Monoclinic Ga3BiSe4Te2 from first principles

This crystal was modelled from Sb2Se2Te (R3m) by replacing 25% of the Sb by Bi in an ordered pattern, then replacing Sb by Ga.

The geometry is from r2SCAN+rVV10 (our DFT code, 500 eV cutoff) under symmetry constraints. Values from rVV10 (our DFT code) follow a separate relaxation.

Computing times, on virtual CPUs of a shared AMD EPYC server
Method | k-points | One run
r2SCAN+rVV10 (our DFT code) | 6×4×6 | 91 s on 2 CPUs
r2SCAN+rVV10 (VASP) | 6×4×6 | not given
rVV10 (our DFT code) | 6×4×6 | 2.3 min on 1 CPU
r2SCAN (our DFT code) | 6×4×6 | 2.1 min on 1 CPU
HSE06 (our DFT code) | 4×3×4 | 2.5 min on 2 CPUs
One run is the wall time to compute the 10-atom cell from scratch, at fixed geometry with those k-points, plus any analysis of its bands, orbitals and charges, which differs between methods. Semilocal runs correct the energies, forces and stresses of HSE06 (our DFT code) for a coarse k-mesh, and a single run's time leaves them out.

An atom moved by 1.4 Å as the cell relaxed, so its bonds may not be those that it was built with. The cell's proportions changed by 23% as it relaxed.

data_Ga3BiSe4Te2
_symmetry_space_group_name_H-M 'Cm'
_symmetry_Int_Tables_number 8
_cell_length_a 19.908
_cell_length_b 3.995
_cell_length_c 6.964
_cell_angle_alpha 90
_cell_angle_beta 94.72
_cell_angle_gamma 90
loop_
_atom_site_label
_atom_site_fract_x
_atom_site_fract_y
_atom_site_fract_z
Se1 0.0739 0 0.4736
Se2 0.5924 0 0.9037
Se3 0.2556 0 0.8293
Se4 0.7473 0 0.3437
Bi1 0.0091 0 0.0707
Ga1 0.4797 0 0.5307
Ga2 0.7068 0 0.9918
Ga3 0.1937 0 0.4924
Te1 0.9193 0 0.7026
Te2 0.4073 0 0.1998

Bi has 3 Se at 2.90 to 2.99 and 3 Te at 3.00 to 3.03 Å.

Property | Method and value
Formation energy (eV/atom) | r2SCAN+rVV10 gives −0.430, rVV10 gives −0.342
Volume per atom (Å³) | r2SCAN+rVV10 gives 27.60, rVV10 gives 28.85
Highest TO phonon at Γ (cm⁻¹) | r2SCAN+rVV10 gives 289, rVV10 gives 258

It has no band gap in r2SCAN+rVV10. VdW-DF2 in the program VASP has no result, as it relaxes the crystal to another structure.

At 0 K, r2SCAN+rVV10 finds a vibration that is very soft or unstable.